Nb4MoIr3 (I4/mmm)

Nb4MoIr3 was modelled from Zr4MoIr3 (I4/mmm) by replacing Zr by Nb.

The geometry is from r2SCAN (our DFT code, 500 eV cutoff) under symmetry constraints. Single-point runs followed with the hybrid HSE06 (our DFT code). Values from PBEsol (our DFT code) and the machine-learned potential PET-OMat-S follow a separate relaxation.

Computing times, on virtual CPUs of a shared AMD EPYC server
Method | k-points | One run
r2SCAN (our DFT code) | 9×9×9 | 64 s on 1 CPU
r2SCAN (GPAW) | 9×9×9 | not given
PBEsol (our DFT code) | 9×9×9 | 40 s on 1 CPU
MVS (VASP) | 9×9×9 | not given
r2SCAN+SOC (our DFT code) | 9×9×9 | 3.2 min on 6 CPUs
HSE06 (our DFT code) | 7×7×7 | 63 s on 8 CPUs
PET-OMat-S | n/a | under 1 s on 1 CPU
One run is the wall time to compute the 8-atom cell from scratch, at fixed geometry with those k-points, plus any analysis of its bands, orbitals and charges, which differs between methods.

A machine-learned potential finds that this structure, once disturbed, distorts and gains at least 61 meV per atom. HSE06 tends to make a metal's bands too wide and its moments too large, so a GGA is often nearer to measurement. The density of states is a broadened average over interpolated bands, and can be 20% or more from the value at the Fermi level itself.

{"space_group": "I4/mmm (No. 139)", "abc_angstrom": [4.668, 4.668, 11.992], "angles": [90, 90, 90], "sites": [["Nb", "8g", 0, 0.5, 0.1261], ["Mo", "2a", 0, 0, 0], ["Ir", "2b", 0, 0, 0.5], ["Ir", "4e", 0, 0, 0.2609]]}

At 0 K, PBEsol finds it unstable, with imaginary vibration at the zone centre (down to 96i cm⁻¹).

Property | Method and value
Formation energy (eV/atom) | r2SCAN gives −0.327, PBEsol gives −0.273, PET-OMat-S gives −0.268
Volume per atom (Å³) | r2SCAN gives 16.33, PBEsol gives 16.02, PET-OMat-S gives 16.65
Density of states at E_F (states/eV per atom) | r2SCAN gives 0.98, HSE06 gives 0.76, PBEsol gives 1.03
Highest phonon at Γ (cm⁻¹) | PBEsol gives 244, PET-OMat-S gives 252

It has no band gap in r2SCAN, and the states at the Fermi level are mainly Nb d and Ir d. It has none in HSE06 either.